Relaxed structures: Sn2Ge5Si

In Sn2Ge5Si, every Si atom was replaced by C or Pb. Each began in the structure of Sn2Ge5Si, and the atoms and the lattice relaxed within its symmetry.

Sn2Ge5Si (P3m1), relaxed in MS2 (VASP):
{"group": "P3m1", "cell": {"a": 4.145, "c": 13.676}, "sites": [["Ge", "1a", 0, 0, 0.0282], ["Ge", "1a", 0, 0, 0.7316], ["Ge", "1c", "2/3", "1/3", 0.4657], ["Ge", "1c", "2/3", "1/3", 0.7887], ["Ge", "1c", "2/3", "1/3", 0.9705], ["Si", "1a", 0, 0, 0.2053], ["Sn", "1a", 0, 0, 0.5373], ["Sn", "1c", "2/3", "1/3", 0.2728]]}

Sn2Ge5Si (P3m1), relaxed in PBE (SIESTA):
{"group": "P3m1", "cell": {"a": 4.228, "c": 13.944}, "sites": [["Ge", "1a", 0, 0, 0.029], ["Ge", "1a", 0, 0, 0.7314], ["Ge", "1c", "2/3", "1/3", 0.4653], ["Ge", "1c", "2/3", "1/3", 0.7888], ["Ge", "1c", "2/3", "1/3", 0.971], ["Si", "1a", 0, 0, 0.2058], ["Sn", "1a", 0, 0, 0.5367], ["Sn", "1c", "2/3", "1/3", 0.2719]]}

Sn2Ge5C (P3m1), relaxed in r2SCAN (VASP):
{"group": "P3m1", "cell": {"a": 3.96, "c": 13.243}, "sites": [["C", "1a", 0, 0, 0.2027], ["Ge", "1a", 0, 0, 0.0496], ["Ge", "1a", 0, 0, 0.7334], ["Ge", "1c", "2/3", "1/3", 0.45], ["Ge", "1c", "2/3", "1/3", 0.7974], ["Ge", "1c", "2/3", "1/3", 0.9832], ["Sn", "1a", 0, 0, 0.534], ["Sn", "1c", "2/3", "1/3", 0.2499]]}

Sn2Ge5C (P3m1), relaxed in PBEsol (VASP):
{"group": "P3m1", "cell": {"a": 3.945, "c": 13.231}, "sites": [["C", "1a", 0, 0, 0.203], ["Ge", "1a", 0, 0, 0.0503], ["Ge", "1a", 0, 0, 0.7336], ["Ge", "1c", "2/3", "1/3", 0.4484], ["Ge", "1c", "2/3", "1/3", 0.7981], ["Ge", "1c", "2/3", "1/3", 0.9837], ["Sn", "1a", 0, 0, 0.5347], ["Sn", "1c", "2/3", "1/3", 0.2483]]}

Sn2Ge5C (P3m1), relaxed in MS2 (VASP):
{"group": "P3m1", "cell": {"a": 3.957, "c": 13.251}, "sites": [["C", "1a", 0, 0, 0.2039], ["Ge", "1a", 0, 0, 0.0503], ["Ge", "1a", 0, 0, 0.7333], ["Ge", "1c", "2/3", "1/3", 0.4484], ["Ge", "1c", "2/3", "1/3", 0.7978], ["Ge", "1c", "2/3", "1/3", 0.9838], ["Sn", "1a", 0, 0, 0.5342], ["Sn", "1c", "2/3", "1/3", 0.2484]]}

Sn2Ge5C (P3m1), relaxed in PBE (SIESTA):
{"group": "P3m1", "cell": {"a": 4.049, "c": 13.499}, "sites": [["C", "1a", 0, 0, 0.2032], ["Ge", "1a", 0, 0, 0.0502], ["Ge", "1a", 0, 0, 0.7331], ["Ge", "1c", "2/3", "1/3", 0.4495], ["Ge", "1c", "2/3", "1/3", 0.7974], ["Ge", "1c", "2/3", "1/3", 0.984], ["Sn", "1a", 0, 0, 0.5335], ["Sn", "1c", "2/3", "1/3", 0.2491]]}

Sn2Ge5Pb (P3m1), unstable to distortion according to a learned potential, relaxed in r2SCAN (VASP):
{"group": "P3m1", "cell": {"a": 4.247, "c": 14.292}, "sites": [["Ge", "1a", 0, 0, 0.0071], ["Ge", "1a", 0, 0, 0.7325], ["Ge", "1c", "2/3", "1/3", 0.4799], ["Ge", "1c", "2/3", "1/3", 0.7831], ["Ge", "1c", "2/3", "1/3", 0.9577], ["Pb", "1a", 0, 0, 0.1986], ["Sn", "1a", 0, 0, 0.5454], ["Sn", "1c", "2/3", "1/3", 0.2957]]}

Sn2Ge5Pb (P3m1), unstable to distortion according to a learned potential, relaxed in PBEsol (VASP):
{"group": "P3m1", "cell": {"a": 4.223, "c": 14.298}, "sites": [["Ge", "1a", 0, 0, 0.0044], ["Ge", "1a", 0, 0, 0.7338], ["Ge", "1c", "2/3", "1/3", 0.4812], ["Ge", "1c", "2/3", "1/3", 0.7827], ["Ge", "1c", "2/3", "1/3", 0.9567], ["Pb", "1a", 0, 0, 0.1961], ["Sn", "1a", 0, 0, 0.5474], ["Sn", "1c", "2/3", "1/3", 0.2977]]}

Sn2Ge5Pb (P3m1), unstable to distortion according to a learned potential, relaxed in MS2 (VASP):
{"group": "P3m1", "cell": {"a": 4.229, "c": 14.287}, "sites": [["Ge", "1a", 0, 0, 0.0066], ["Ge", "1a", 0, 0, 0.7328], ["Ge", "1c", "2/3", "1/3", 0.48], ["Ge", "1c", "2/3", "1/3", 0.783], ["Ge", "1c", "2/3", "1/3", 0.9576], ["Pb", "1a", 0, 0, 0.1979], ["Sn", "1a", 0, 0, 0.5461], ["Sn", "1c", "2/3", "1/3", 0.2961]]}

Sn2Ge5Pb (P3m1), unstable to distortion according to a learned potential, relaxed in PBE (SIESTA):
{"group": "P3m1", "cell": {"a": 4.339, "c": 14.638}, "sites": [["Ge", "1a", 0, 0, 0.0059], ["Ge", "1a", 0, 0, 0.7324], ["Ge", "1c", "2/3", "1/3", 0.481], ["Ge", "1c", "2/3", "1/3", 0.7823], ["Ge", "1c", "2/3", "1/3", 0.9569], ["Pb", "1a", 0, 0, 0.1982], ["Sn", "1a", 0, 0, 0.5461], ["Sn", "1c", "2/3", "1/3", 0.2971]]}
